Relaxed structures: Zr3GeO8

In Zr3GeO8, one Zr atom in 6 (8-fold site) was replaced by Mo or Hf. All runs used one cell of 24 atoms, in which the atoms and the lattice relaxed.

Mo substituting for Zr (8-fold site) in Zr3GeO8 (I-42m), 1 in 6, spin-polarized, relaxed in r2SCAN (VASP):
{"group": "Amm2", "cell": {"a": 7.084, "b": 7.084, "c": 10.366}, "sites": [["Ge", "2a", 0, 0, 0.4977], ["Ge", "2b", 0.5, 0, 0.0022], ["Mo", "2a", 0, 0, 0.9991], ["O", "4c", 0.1946, 0, 0.8465], ["O", "4c", 0.2119, 0, 0.5904], ["O", "4c", 0.2855, 0, 0.0938], ["O", "4c", 0.3031, 0, 0.3419], ["O", "4d", 0, 0.196, 0.15], ["O", "4d", 0, 0.2123, 0.4032], ["O", "4e", 0.5, 0.1952, 0.6618], ["O", "4e", 0.5, 0.2138, 0.9127], ["Zr", "2b", 0.5, 0, 0.501], ["Zr", "8f", 0.2478, 0.2492, 0.2499]]}

Mo substituting for Zr (8-fold site) in Zr3GeO8 (I-42m), 1 in 6, spin-polarized, relaxed in PBEsol (VASP):
{"group": "Amm2", "cell": {"a": 7.057, "b": 7.055, "c": 10.308}, "sites": [["Ge", "2a", 0, 0, 0.4975], ["Ge", "2b", 0.5, 0, 0.0024], ["Mo", "2a", 0, 0, 0.9991], ["O", "4c", 0.1941, 0, 0.8476], ["O", "4c", 0.2127, 0, 0.5919], ["O", "4c", 0.2838, 0, 0.0947], ["O", "4c", 0.3014, 0, 0.343], ["O", "4d", 0, 0.1956, 0.1492], ["O", "4d", 0, 0.2144, 0.4026], ["O", "4e", 0.5, 0.1966, 0.6604], ["O", "4e", 0.5, 0.2144, 0.911], ["Zr", "2b", 0.5, 0, 0.5008], ["Zr", "8f", 0.2476, 0.2496, 0.2498]]}

Hf substituting for Zr (8-fold site) in Zr3GeO8 (I-42m), 1 in 6, relaxed in r2SCAN (VASP):
{"group": "Amm2", "cell": {"a": 7.088, "b": 7.088, "c": 10.465}, "sites": [["Ge", "2a", 0, 0, 0.4999], ["Ge", "2b", 0.5, 0, 0.0001], ["Hf", "2a", 0, 0, 0.0003], ["O", "4c", 0.1942, 0, 0.8414], ["O", "4c", 0.2133, 0, 0.5897], ["O", "4c", 0.2848, 0, 0.0878], ["O", "4c", 0.3027, 0, 0.3405], ["O", "4d", 0, 0.1943, 0.159], ["O", "4d", 0, 0.2152, 0.4122], ["O", "4e", 0.5, 0.1971, 0.6591], ["O", "4e", 0.5, 0.2134, 0.9103], ["Zr", "2b", 0.5, 0, 0.4997], ["Zr", "8f", 0.2495, 0.2495, 0.75]]}

Hf substituting for Zr (8-fold site) in Zr3GeO8 (I-42m), 1 in 6, relaxed in PBEsol (VASP):
{"group": "Amm2", "cell": {"a": 7.066, "b": 7.066, "c": 10.409}, "sites": [["Ge", "2a", 0, 0, 0.4999], ["Ge", "2b", 0.5, 0, 0.0001], ["Hf", "2a", 0, 0, 0.0003], ["O", "4c", 0.1954, 0, 0.8421], ["O", "4c", 0.2143, 0, 0.5908], ["O", "4c", 0.284, 0, 0.0891], ["O", "4c", 0.3019, 0, 0.3414], ["O", "4d", 0, 0.1955, 0.1583], ["O", "4d", 0, 0.216, 0.4109], ["O", "4e", 0.5, 0.198, 0.6581], ["O", "4e", 0.5, 0.2143, 0.9091], ["Zr", "2b", 0.5, 0, 0.4997], ["Zr", "8f", 0.2496, 0.2495, 0.75]]}
